Relaxed structures: GeTeO4

In GeTeO4, every Ge atom was replaced by Si, Ti, Zr or Hf. Each began in the structure of GeTeO4, and the atoms and the lattice relaxed within its symmetry.

HfTeO4 (Cmmm), unstable to distortion according to a learned potential, relaxed in PBEsol (VASP):
{"group": "Cmmm", "cell": {"a": 6.958, "b": 6.992, "c": 3.279}, "sites": [["Hf", "2c", 0, 0.5, 0.5], ["O", "4g", 0.1875, 0.5, 0], ["O", "4j", 0, 0.204, 0.5], ["Te", "2a", 0, 0, 0]]}

SiTeO4 (Cmmm), held on the lattice of GeTeO4, relaxed in PBEsol (VASP):
{"group": "Cmmm", "cell": {"a": 6.755, "b": 6.805, "c": 3.104}, "sites": [["O", "4h", 0.2313, 0, 0.5], ["O", "4i", 0, 0.3304, 0], ["Si", "2c", 0, 0.5, 0.5], ["Te", "2a", 0, 0, 0]]}
